Relaxed structures: Cs2CrHg2Br4

In Cs2CrHg2Br4, one Hg atom in 8 was replaced by Al or Cd. All runs used one cell of 36 atoms, in which the atoms and the lattice relaxed.

Cs2CrHg2Br4 (I4/mmm), spin-polarized, relaxed in r2SCAN:
{"group": "I4/mmm", "cell": {"a": 8.227, "c": 9.292}, "sites": [["Br", "8h", 0.2182, 0.2182, 0], ["Cr", "2a", 0, 0, 0], ["Cs", "4d", 0, 0.5, 0.25], ["Hg", "4e", 0, 0, 0.3252]]}

Cs2CrHg2Br4 (I4/mmm), spin-polarized, relaxed in PBEsol:
{"group": "I4/mmm", "cell": {"a": 8.06, "c": 8.995}, "sites": [["Br", "8h", 0.2194, 0.2194, 0], ["Cr", "2a", 0, 0, 0], ["Cs", "4d", 0, 0.5, 0.25], ["Hg", "4e", 0, 0, 0.3259]]}

Cs2CrHg2Br4 (I4/mmm), spin-polarized, relaxed in r2SCAN+rVV10:
{"group": "I4/mmm", "cell": {"a": 8.075, "c": 9.132}, "sites": [["Br", "8h", 0.2218, 0.2218, 0], ["Cr", "2a", 0, 0, 0], ["Cs", "4d", 0, 0.5, 0.25], ["Hg", "4e", 0, 0, 0.3245]]}

Cs2CrHg2Br4 (I4/mmm), spin-polarized, relaxed in PBEsol0:
{"group": "I4/mmm", "cell": {"a": 8.115, "c": 9.156}, "sites": [["Br", "8h", 0.219, 0.219, 0], ["Cr", "2a", 0, 0, 0], ["Cs", "4d", 0, 0.5, 0.25], ["Hg", "4e", 0, 0, 0.3288]]}

Cs2CrHg2Br4 (I4/mmm), spin-polarized, relaxed in HSE06:
{"group": "I4/mmm", "cell": {"a": 8.376, "c": 9.53}, "sites": [["Br", "8h", 0.2143, 0.2143, 0], ["Cr", "2a", 0, 0, 0], ["Cs", "4d", 0, 0.5, 0.25], ["Hg", "4e", 0, 0, 0.3274]]}

Al substituting for Hg in Cs2CrHg2Br4 (I4/mmm), 1 in 8, spin-polarized, relaxed in r2SCAN:
36
Lattice="8.2173 8.3187 -0.0738 -8.2173 8.3187 -0.0738 0 -8.401 9.1944" pbc="T T T"
Br -6.431 6.528 -0.015
Br 6.432 6.528 -0.015
Br -1.795 1.805 0.066
Br 1.796 1.805 0.066
Cr 0 0.013 0.153
Hg -4.088 4.129 1.526
Hg 4.089 4.129 1.526
Cs 0 4.346 2.116
Cs -4.061 8.205 2.191
Cs 4.062 8.205 2.191
Cs 0 12.49 2.187
Hg 0 8.32 2.902
Al 0 0.492 3.541
Br -1.998 2.116 4.31
Br 1.999 2.116 4.31
Br -5.82 2.273 4.492
Br 5.821 2.273 4.492
Cr -4.103 4.162 4.478
Cr 4.104 4.162 4.478
Br -2.247 5.909 4.522
Br 2.248 5.909 4.522
Br -5.984 6.021 4.496
Br 5.985 6.021 4.496
Hg 0 8.272 6.128
Hg 0 -0.277 6.201
Cs 0 -4.336 6.816
Cs -4.14 -0.053 6.801
Cs 4.141 -0.053 6.801
Cs 0 4.087 6.82
Hg -4.052 4.053 7.439
Hg 4.053 4.053 7.439
Br -1.797 -1.885 9.021
Br 1.798 -1.885 9.021
Cr 0 -0.087 9.104
Br -1.792 1.707 9.088
Br 1.792 1.707 9.088

Al substituting for Hg in Cs2CrHg2Br4 (I4/mmm), 1 in 8, spin-polarized, relaxed in PBEsol:
36
Lattice="8.0479 8.1017 -0.0554 -8.0479 8.1017 -0.0554 0 -8.1643 8.8837" pbc="T T T"
Br -6.288 6.341 0.009
Br 6.289 6.341 0.009
Cr 0 8.094 -0.041
Br -1.77 1.778 0.079
Br 1.77 1.778 0.079
Cr 0 0.015 0.194
Hg -4.009 4.03 1.469
Hg 4.01 4.03 1.469
Cs 0 4.212 2.087
Cs -3.958 8.011 2.13
Cs 3.959 8.011 2.13
Cs 0 12.143 2.129
Hg 0 8.098 2.864
Al 0 0.356 3.318
Br -2.014 2.072 4.17
Br 2.014 2.072 4.17
Cr -4.012 4.044 4.331
Cr 4.013 4.044 4.331
Br -5.871 5.895 4.319
Br 5.872 5.895 4.319
Br -5.739 2.22 4.363
Br 5.74 2.22 4.363
Br -2.204 5.783 4.398
Br 2.205 5.783 4.398
Hg 0 -0.203 6.01
Hg 0 8.064 5.987
Cs 0 -4.179 6.595
Cs -4.04 -0.03 6.581
Cs 4.041 -0.03 6.581
Cs 0 3.972 6.588
Hg -3.978 3.973 7.209
Hg 3.978 3.973 7.209
Br -1.772 -1.84 8.742
Br 1.773 -1.84 8.742
Br -1.766 1.701 8.803
Br 1.767 1.701 8.803

Al substituting for Hg in Cs2CrHg2Br4 (I4/mmm), 1 in 8, spin-polarized, relaxed in r2SCAN+rVV10:
36
Lattice="8.0847 8.1655 -0.0594 -8.0847 8.1655 -0.0594 0 -8.232 9.0023" pbc="T T T"
Br -6.3 6.377 -0.014
Br 6.301 6.377 -0.014
Cr 0 8.16 -0.05
Br -1.793 1.801 0.072
Br 1.794 1.801 0.072
Cr 0 0.011 0.197
Hg -4.027 4.067 1.499
Hg 4.028 4.067 1.499
Cs 0 4.26 2.096
Cs -3.978 8.06 2.157
Cs 3.979 8.06 2.157
Cs 0 12.247 2.151
Hg 0 8.159 2.872
Al 0 0.407 3.401
Br -1.986 2.066 4.23
Br 1.987 2.066 4.23
Br -5.775 2.221 4.404
Br 5.776 2.221 4.404
Cr -4.039 4.084 4.396
Cr 4.04 4.084 4.396
Br -5.917 5.952 4.396
Br 5.918 5.952 4.396
Br -2.195 5.836 4.456
Br 2.196 5.836 4.456
Hg 0 -0.231 6.092
Hg 0 8.133 6.052
Cs 0 -4.235 6.68
Cs -4.069 -0.024 6.664
Cs 4.07 -0.024 6.664
Cs 0 3.998 6.681
Hg -3.999 3.994 7.303
Hg 4 3.994 7.303
Br -1.795 -1.867 8.837
Br 1.796 -1.867 8.837
Br -1.79 1.72 8.922
Br 1.791 1.72 8.922

Al substituting for Hg in Cs2CrHg2Br4 (I4/mmm), 1 in 8, spin-polarized, relaxed in HSE06:
36
Lattice="8.4352 8.5226 -0.0948 -8.4352 8.5226 -0.0948 0 -8.6298 9.2356" pbc="T T T"
Br -6.644 6.729 -0.012
Br 6.645 6.729 -0.012
Br -1.795 1.81 0.077
Br 1.796 1.81 0.077
Cr 0 0.013 0.266
Hg -4.191 4.204 1.532
Hg 4.192 4.204 1.532
Cs 0 4.484 2.108
Cs -4.199 8.398 2.176
Cs 4.2 8.398 2.176
Cs 0 12.863 2.155
Hg 0 8.565 2.932
Al 0 0.541 3.406
Br -1.91 2.068 4.203
Br 1.911 2.068 4.203
Br -5.879 2.361 4.531
Br 5.88 2.361 4.531
Cr -4.26 4.301 4.511
Cr 4.261 4.301 4.511
Br -2.363 5.971 4.537
Br 2.364 5.971 4.537
Br -6.163 6.185 4.464
Br 6.164 6.185 4.464
Hg 0 -0.383 6.105
Hg 0 8.451 6.129
Cs 0 -4.441 6.839
Cs -4.221 -0.101 6.831
Cs 4.222 -0.101 6.831
Cs 0 4.134 6.802
Hg -4.165 4.146 7.488
Hg 4.166 4.146 7.488
Br -1.8 -1.901 9.074
Br 1.801 -1.901 9.074
Cr 0 -0.095 9.101
Br -1.797 1.699 9.09
Br 1.798 1.699 9.09

Cd substituting for Hg in Cs2CrHg2Br4 (I4/mmm), 1 in 8, spin-polarized, relaxed in r2SCAN:
{"group": "I4mm", "cell": {"a": 11.642, "c": 18.552}, "sites": [["Br", "8d", 0, 0.2181, 0.4993], ["Br", "8d", 0, 0.2182, 0.0004], ["Br", "8d", 0, 0.2815, 0.249], ["Br", "8d", 0, 0.282, 0.75], ["Cd", "2a", 0, 0, 0.1688], ["Cr", "2a", 0, 0, 0.0035], ["Cr", "2a", 0, 0, 0.4993], ["Cr", "4b", 0, 0.5, 0.2496], ["Cs", "8c", 0.249, 0.249, 0.6244], ["Cs", "8c", 0.2493, 0.2493, 0.875], ["Hg", "2a", 0, 0, 0.3372], ["Hg", "2a", 0, 0, 0.6625], ["Hg", "2a", 0, 0, 0.8388], ["Hg", "4b", 0, 0.5, 0.087], ["Hg", "4b", 0, 0.5, 0.4123]]}

Cd substituting for Hg in Cs2CrHg2Br4 (I4/mmm), 1 in 8, spin-polarized, relaxed in PBEsol:
{"group": "I4mm", "cell": {"a": 11.399, "c": 17.969}, "sites": [["Br", "8d", 0, 0.2194, 0.0007], ["Br", "8d", 0, 0.2195, 0.4996], ["Br", "8d", 0, 0.2799, 0.2486], ["Br", "8d", 0, 0.2805, 0.7501], ["Cd", "2a", 0, 0, 0.1676], ["Cr", "2a", 0, 0, 0.0026], ["Cr", "2a", 0, 0, 0.4999], ["Cr", "4b", 0, 0.5, 0.2496], ["Cs", "8c", 0.2488, 0.2488, 0.6245], ["Cs", "8c", 0.2498, 0.2498, 0.8748], ["Hg", "2a", 0, 0, 0.3377], ["Hg", "2a", 0, 0, 0.6633], ["Hg", "2a", 0, 0, 0.8384], ["Hg", "4b", 0, 0.5, 0.0866], ["Hg", "4b", 0, 0.5, 0.4126]]}

Cd substituting for Hg in Cs2CrHg2Br4 (I4/mmm), 1 in 8, spin-polarized, relaxed in r2SCAN+rVV10:
{"group": "I4mm", "cell": {"a": 11.425, "c": 18.239}, "sites": [["Br", "8d", 0, 0.2217, 0.4993], ["Br", "8d", 0, 0.2218, 0.0003], ["Br", "8d", 0, 0.2777, 0.2489], ["Br", "8d", 0, 0.2783, 0.7499], ["Cd", "2a", 0, 0, 0.1685], ["Cr", "2a", 0, 0, 0.0036], ["Cr", "2a", 0, 0, 0.4998], ["Cr", "4b", 0, 0.5, 0.2496], ["Cs", "8c", 0.2489, 0.2489, 0.6243], ["Cs", "8c", 0.2496, 0.2496, 0.8748], ["Hg", "2a", 0, 0, 0.3381], ["Hg", "2a", 0, 0, 0.6625], ["Hg", "2a", 0, 0, 0.8394], ["Hg", "4b", 0, 0.5, 0.0873], ["Hg", "4b", 0, 0.5, 0.412]]}

Cd substituting for Hg in Cs2CrHg2Br4 (I4/mmm), 1 in 8, spin-polarized, relaxed in PBEsol0:
{"group": "I4mm", "cell": {"a": 11.479, "c": 18.309}, "sites": [["Br", "8d", 0, 0.219, 0.4996], ["Br", "8d", 0, 0.2191, 0.9999], ["Br", "8d", 0, 0.281, 0.2498], ["Br", "8d", 0, 0.2811, 0.75], ["Cd", "2a", 0, 0, 0.1685], ["Cr", "2a", 0, 0, 0.0015], ["Cr", "2a", 0, 0, 0.4996], ["Cr", "4b", 0, 0.5, 0.2498], ["Cs", "8c", 0.2495, 0.2495, 0.6245], ["Cs", "8c", 0.2497, 0.2497, 0.8749], ["Hg", "2a", 0, 0, 0.336], ["Hg", "2a", 0, 0, 0.6645], ["Hg", "2a", 0, 0, 0.8362], ["Hg", "4b", 0, 0.5, 0.0855], ["Hg", "4b", 0, 0.5, 0.4143]]}

Cd substituting for Hg in Cs2CrHg2Br4 (I4/mmm), 1 in 8, spin-polarized, relaxed in HSE06:
{"group": "I4mm", "cell": {"a": 11.85, "c": 19.044}, "sites": [["Br", "8d", 0, 0.2143, 0.4994], ["Br", "8d", 0, 0.2144, 0.0003], ["Br", "8d", 0, 0.2857, 0.2497], ["Br", "8d", 0, 0.2859, 0.75], ["Cd", "2a", 0, 0, 0.1684], ["Cr", "2a", 0, 0, 0.002], ["Cr", "2a", 0, 0, 0.499], ["Cr", "4b", 0, 0.5, 0.2498], ["Cs", "8c", 0.2494, 0.2494, 0.6245], ["Cs", "8c", 0.2495, 0.2495, 0.8749], ["Hg", "2a", 0, 0, 0.3359], ["Hg", "2a", 0, 0, 0.6635], ["Hg", "2a", 0, 0, 0.837], ["Hg", "4b", 0, 0.5, 0.0861], ["Hg", "4b", 0, 0.5, 0.4137]]}
